Relaxed structures: FeRh3Al2

In FeRh3Al2, a fraction x of the Rh atoms was replaced by Au. Every composition used one cell of 12 atoms with 6 of these sites, and the atoms and the lattice relaxed.

FeAu3Al2 (P4/mmm), spin-polarized, relaxed in PBEsol (VASP):
{"group": "P4/mmm", "cell": {"a": 3.115, "c": 9.485}, "sites": [["Al", "2g", 0, 0, 0.3252], ["Au", "1d", 0.5, 0.5, 0.5], ["Au", "2h", 0.5, 0.5, 0.1676], ["Fe", "1a", 0, 0, 0]]}
